Mg3Sn2O5 (I4/mmm)

Mg3Sn2O5 was modelled from Mg3Zn2O5 (I4/mmm; itself made from MgO by substitution) by replacing Zn by Sn.

How was it computed?
We optimised the atoms and lattice with plane-wave PBEsol in Quantum ESPRESSO, keeping the symmetry. We then ran TPSS (VASP) on the result. For comparison we relaxed it with the machine-learned potential SevenNet-l3i5.

Computing times, on virtual CPUs of a shared server
Method | k-points | One run
PBEsol (Quantum ESPRESSO) | 11×11×11 | 3.2 min on 16 CPUs
TPSS (VASP) | 11×11×11 | not given
SevenNet-l3i5 | n/a | 1 s on 1 CPU
One run is the wall time to compute the 10-atom cell from scratch, at fixed geometry with those k-points, plus any analysis of its bands, orbitals and charges, which differs between methods.

An atom moved by 1.0 Å as the cell relaxed, so its bonds may not be those that it was built with. The cell's proportions changed by 40% as it relaxed. A machine-learned potential finds that this structure, once disturbed, distorts and gains at least 65 meV per atom.

Where are the atoms?
The crystal is tetragonal (I4/mmm). Its primitive cell in POSCAR format:
Mg3Sn2O5
1.0
0 -3.0398 0
-3.0398 0 0
1.5199 -1.5199 -15.0188
O Mg Sn
5 3 2
Direct
0.7855 0.2145 0.429
0.2145 0.7855 0.571
0.5665 0.4335 0.867
0 0 0
0.4335 0.5665 0.133
0.284 0.716 0.4321
0.716 0.284 0.5679
0.5 0.5 0
0.9095 0.0905 0.1809
0.0905 0.9095 0.8191

Sn has 4 O at 2.27 Å.

What does the calculation predict?
Property | PBEsol | SevenNet-l3i5 | TPSS
Band gap (eV) | 1.01 | n/a | 1.14
Formation energy (eV/atom) | −1.893 | −1.808 | n/a
Volume per atom (Å³) | 13.88 | 15.57 | n/a
Bulk modulus (GPa) | n/a | 33 | n/a
Harmonic-mean electron mass (m_e) | 0.277 | n/a | 0.288
Harmonic-mean hole mass (m_e) | 0.86 | n/a | 0.87

In PBEsol the gap is indirect; the valence edge is mainly O p.

What is known of its stability?
At 0 K, PBEsol in the program VASP finds it unstable, with imaginary vibration at the zone centre (down to 25i cm⁻¹).